Relaxed structures: MgGeAs2

In MgGeAs2, a fraction x of the Ge atoms was replaced by Si. Every composition used one cell of 8 atoms with 2 of these sites, and the atoms and the lattice relaxed.

Mg2SiGeAs4 (I-4), relaxed in LDA (Quantum ESPRESSO):
{"group": "I-4", "cell": {"a": 5.894, "c": 10.775}, "sites": [["As", "8g", 0.2208, 0.7556, 0.622], ["Ge", "2d", 0, 0.5, 0.75], ["Mg", "2a", 0, 0, 0], ["Mg", "2c", 0, 0.5, 0.25], ["Si", "2b", 0, 0, 0.5]]}

Mg2SiGeAs4 (I-4), relaxed in r2SCAN+rVV10 (VASP):
{"group": "I-4", "cell": {"a": 5.926, "c": 10.854}, "sites": [["As", "8g", 0.22, 0.756, 0.6219], ["Ge", "2d", 0, 0.5, 0.75], ["Mg", "2a", 0, 0, 0], ["Mg", "2c", 0, 0.5, 0.25], ["Si", "2b", 0, 0, 0.5]]}
